Relaxed structures: Ca2YS3

In Ca2YS3, every S atom was replaced by O, Se or Te. Each began in the structure of Ca2YS3, and the atoms and the lattice relaxed within its symmetry.

Ca2YS3 (P-3m1), relaxed in TM (VASP):
{"group": "P-3m1", "cell": {"a": 3.941, "c": 9.779}, "sites": [["Ca", "2d", "1/3", "2/3", 0.333], ["S", "1b", 0, 0, 0.5], ["S", "2d", "1/3", "2/3", 0.8372], ["Y", "1a", 0, 0, 0]]}

Ca2YS3 (P-3m1), relaxed in r2SCAN+D3(BJ)-ATM (our DFT code):
{"group": "P-3m1", "cell": {"a": 3.943, "c": 9.766}, "sites": [["Ca", "2d", "1/3", "2/3", 0.3331], ["S", "1b", 0, 0, 0.5], ["S", "2d", "1/3", "2/3", 0.8373], ["Y", "1a", 0, 0, 0]]}

Ca2YS3 (P-3m1), relaxed in HSE06 (our DFT code):
{"group": "P-3m1", "cell": {"a": 3.952, "c": 9.815}, "sites": [["Ca", "2d", "1/3", "2/3", 0.3323], ["S", "1b", 0, 0, 0.5], ["S", "2d", "1/3", "2/3", 0.838], ["Y", "1a", 0, 0, 0]]}

Ca2YS3 (P-3m1), relaxed in HISS (our DFT code):
{"group": "P-3m1", "cell": {"a": 3.95, "c": 9.807}, "sites": [["Ca", "2d", "1/3", "2/3", 0.3325], ["S", "1b", 0, 0, 0.5], ["S", "2d", "1/3", "2/3", 0.8381], ["Y", "1a", 0, 0, 0]]}

Ca2YS3 (P-3m1), relaxed in LDA (CP2K):
{"group": "P-3m1", "cell": {"a": 3.88, "c": 9.618}, "sites": [["Ca", "2d", "1/3", "2/3", 0.332], ["S", "1b", 0, 0, 0.5], ["S", "2d", "1/3", "2/3", 0.8384], ["Y", "1a", 0, 0, 0]]}

Ca2YO3 (P-3m1), relaxed in PBEsol (our DFT code):
{"group": "P-3m1", "cell": {"a": 3.35, "c": 8.299}, "sites": [["Ca", "2d", "1/3", "2/3", 0.3354], ["O", "1b", 0, 0, 0.5], ["O", "2d", "1/3", "2/3", 0.8353], ["Y", "1a", 0, 0, 0]]}

Ca2YO3 (P-3m1), relaxed in TM (VASP):
{"group": "P-3m1", "cell": {"a": 3.381, "c": 8.382}, "sites": [["Ca", "2d", "1/3", "2/3", 0.3346], ["O", "1b", 0, 0, 0.5], ["O", "2d", "1/3", "2/3", 0.8353], ["Y", "1a", 0, 0, 0]]}

Ca2YO3 (P-3m1), relaxed in r2SCAN+D3(BJ)-ATM (our DFT code):
{"group": "P-3m1", "cell": {"a": 3.362, "c": 8.335}, "sites": [["Ca", "2d", "1/3", "2/3", 0.3356], ["O", "1b", 0, 0, 0.5], ["O", "2d", "1/3", "2/3", 0.8343], ["Y", "1a", 0, 0, 0]]}

Ca2YO3 (P-3m1), relaxed in HSE06 (our DFT code):
{"group": "P-3m1", "cell": {"a": 3.367, "c": 8.366}, "sites": [["Ca", "2d", "1/3", "2/3", 0.3351], ["O", "1b", 0, 0, 0.5], ["O", "2d", "1/3", "2/3", 0.8342], ["Y", "1a", 0, 0, 0]]}

Ca2YO3 (P-3m1), relaxed in HISS (our DFT code):
{"group": "P-3m1", "cell": {"a": 3.359, "c": 8.354}, "sites": [["Ca", "2d", "1/3", "2/3", 0.3352], ["O", "1b", 0, 0, 0.5], ["O", "2d", "1/3", "2/3", 0.8337], ["Y", "1a", 0, 0, 0]]}

Ca2YSe3 (P-3m1), relaxed in PBEsol (our DFT code):
{"group": "P-3m1", "cell": {"a": 4.077, "c": 10.11}, "sites": [["Ca", "2d", "1/3", "2/3", 0.3326], ["Se", "1b", 0, 0, 0.5], ["Se", "2d", "1/3", "2/3", 0.8369], ["Y", "1a", 0, 0, 0]]}

Ca2YSe3 (P-3m1), relaxed in TM (VASP):
{"group": "P-3m1", "cell": {"a": 4.104, "c": 10.189}, "sites": [["Ca", "2d", "1/3", "2/3", 0.3327], ["Se", "1b", 0, 0, 0.5], ["Se", "2d", "1/3", "2/3", 0.8368], ["Y", "1a", 0, 0, 0]]}

Ca2YSe3 (P-3m1), relaxed in r2SCAN+D3(BJ)-ATM (our DFT code):
{"group": "P-3m1", "cell": {"a": 4.107, "c": 10.175}, "sites": [["Ca", "2d", "1/3", "2/3", 0.3329], ["Se", "1b", 0, 0, 0.5], ["Se", "2d", "1/3", "2/3", 0.8366], ["Y", "1a", 0, 0, 0]]}

Ca2YSe3 (P-3m1), relaxed in HSE06 (our DFT code):
{"group": "P-3m1", "cell": {"a": 4.12, "c": 10.235}, "sites": [["Ca", "2d", "1/3", "2/3", 0.3321], ["Se", "1b", 0, 0, 0.5], ["Se", "2d", "1/3", "2/3", 0.8376], ["Y", "1a", 0, 0, 0]]}

Ca2YSe3 (P-3m1), relaxed in HISS (our DFT code):
{"group": "P-3m1", "cell": {"a": 4.119, "c": 10.229}, "sites": [["Ca", "2d", "1/3", "2/3", 0.3321], ["Se", "1b", 0, 0, 0.5], ["Se", "2d", "1/3", "2/3", 0.8378], ["Y", "1a", 0, 0, 0]]}

Ca2YTe3 (P-3m1), relaxed in PBEsol (our DFT code):
{"group": "P-3m1", "cell": {"a": 4.363, "c": 10.839}, "sites": [["Ca", "2d", "1/3", "2/3", 0.3321], ["Te", "1b", 0, 0, 0.5], ["Te", "2d", "1/3", "2/3", 0.8374], ["Y", "1a", 0, 0, 0]]}

Ca2YTe3 (P-3m1), relaxed in TM (VASP):
{"group": "P-3m1", "cell": {"a": 4.382, "c": 10.917}, "sites": [["Ca", "2d", "1/3", "2/3", 0.3321], ["Te", "1b", 0, 0, 0.5], ["Te", "2d", "1/3", "2/3", 0.8373], ["Y", "1a", 0, 0, 0]]}

Ca2YTe3 (P-3m1), relaxed in r2SCAN+D3(BJ)-ATM (our DFT code):
{"group": "P-3m1", "cell": {"a": 4.404, "c": 10.924}, "sites": [["Ca", "2d", "1/3", "2/3", 0.3323], ["Te", "1b", 0, 0, 0.5], ["Te", "2d", "1/3", "2/3", 0.8372], ["Y", "1a", 0, 0, 0]]}

Ca2YTe3 (P-3m1), relaxed in HSE06 (our DFT code):
{"group": "P-3m1", "cell": {"a": 4.415, "c": 10.98}, "sites": [["Ca", "2d", "1/3", "2/3", 0.3315], ["Te", "1b", 0, 0, 0.5], ["Te", "2d", "1/3", "2/3", 0.8383], ["Y", "1a", 0, 0, 0]]}

Ca2YTe3 (P-3m1), relaxed in HISS (our DFT code):
{"group": "P-3m1", "cell": {"a": 4.419, "c": 10.986}, "sites": [["Ca", "2d", "1/3", "2/3", 0.3315], ["Te", "1b", 0, 0, 0.5], ["Te", "2d", "1/3", "2/3", 0.8387], ["Y", "1a", 0, 0, 0]]}

Ca2YTe3 (P-3m1), relaxed in LDA (CP2K):
{"group": "P-3m1", "cell": {"a": 4.323, "c": 10.724}, "sites": [["Ca", "2d", "1/3", "2/3", 0.3318], ["Te", "1b", 0, 0, 0.5], ["Te", "2d", "1/3", "2/3", 0.8369], ["Y", "1a", 0, 0, 0]]}

Ca2YSe3 (P-3m1), held on the lattice of Ca2YS3, relaxed in r2SCAN (our DFT code):
{"group": "P-3m1", "cell": {"a": 3.962, "c": 9.812}, "sites": [["Ca", "2d", "1/3", "2/3", 0.3337], ["Se", "1b", 0, 0, 0.5], ["Se", "2d", "1/3", "2/3", 0.8339], ["Y", "1a", 0, 0, 0]]}

Ca2YSe3 (P-3m1), held on the lattice of Ca2YS3, relaxed in PBEsol (our DFT code):
{"group": "P-3m1", "cell": {"a": 3.914, "c": 9.701}, "sites": [["Ca", "2d", "1/3", "2/3", 0.3336], ["Se", "1b", 0, 0, 0.5], ["Se", "2d", "1/3", "2/3", 0.8335], ["Y", "1a", 0, 0, 0]]}

Ca2YSe3 (P-3m1), held on the lattice of Ca2YS3, relaxed in TM (VASP):
{"group": "P-3m1", "cell": {"a": 3.941, "c": 9.781}, "sites": [["Ca", "2d", "1/3", "2/3", 0.3332], ["Se", "1b", 0, 0, 0.5], ["Se", "2d", "1/3", "2/3", 0.8339], ["Y", "1a", 0, 0, 0]]}

Ca2YSe3 (P-3m1), held on the lattice of Ca2YS3, relaxed in r2SCAN+D3(BJ)-ATM (our DFT code):
{"group": "P-3m1", "cell": {"a": 3.943, "c": 9.767}, "sites": [["Ca", "2d", "1/3", "2/3", 0.3338], ["Se", "1b", 0, 0, 0.5], ["Se", "2d", "1/3", "2/3", 0.8336], ["Y", "1a", 0, 0, 0]]}

Ca2YSe3 (P-3m1), held on the lattice of Ca2YS3, relaxed in HSE06 (our DFT code):
{"group": "P-3m1", "cell": {"a": 3.953, "c": 9.815}, "sites": [["Ca", "2d", "1/3", "2/3", 0.3331], ["Se", "1b", 0, 0, 0.5], ["Se", "2d", "1/3", "2/3", 0.8343], ["Y", "1a", 0, 0, 0]]}

Ca2YSe3 (P-3m1), held on the lattice of Ca2YS3, relaxed in HISS (our DFT code):
{"group": "P-3m1", "cell": {"a": 3.95, "c": 9.807}, "sites": [["Ca", "2d", "1/3", "2/3", 0.3332], ["Se", "1b", 0, 0, 0.5], ["Se", "2d", "1/3", "2/3", 0.8344], ["Y", "1a", 0, 0, 0]]}
